Orthorhombic PbHgO2 from first principles

PbHgO2 was modelled from PbCdO2 (Pma2; itself made from PbO by substitution) by replacing Cd by Hg.

PBE+D3(BJ): plane-wave DFT (Quantum ESPRESSO), gave the structure

Computing times, on virtual CPUs of a shared server
Method | k-points | One run
PBE+D3(BJ) (Quantum ESPRESSO) | 8×7×8 | 2.1 min on 6 CPUs
r2SCAN+rVV10 (VASP) | 8×7×8 | not given
One run is the wall time to compute the 8-atom cell from scratch, at fixed geometry with those k-points, plus any analysis of its bands, orbitals and charges, which differs between methods.

A machine-learned potential finds that this structure, once disturbed, distorts and gains at least 116 meV per atom. The density of states is a broadened average over interpolated bands, and can be 20% or more from the value at the Fermi level itself.

{"space_group": "Pmma (No. 51)", "abc_angstrom": [4.873, 5, 5.324], "angles": [90, 90, 90], "sites": [["O", "2f", 0.75, 0.5, 0.2364], ["O", "2e", 0.25, 0, 0.329], ["Hg", "2f", 0.25, 0.5, 0.2497], ["Pb", "2e", 0.75, 0, 0.2424]]}

At 0 K, local-orbital vdW-DF-cx in the program SIESTA finds almost no stiffness against one strain.

Property | PBE+D3(BJ)
Formation energy (eV/atom) | −0.598
Volume per atom (Å³) | 16.22
Density of states at E_F (states/eV per atom) | 0.22

It has no band gap in PBE+D3(BJ). Local-orbital vdW-DF-cx in the program SIESTA disagrees on the formation energy, giving −0.785 eV/atom.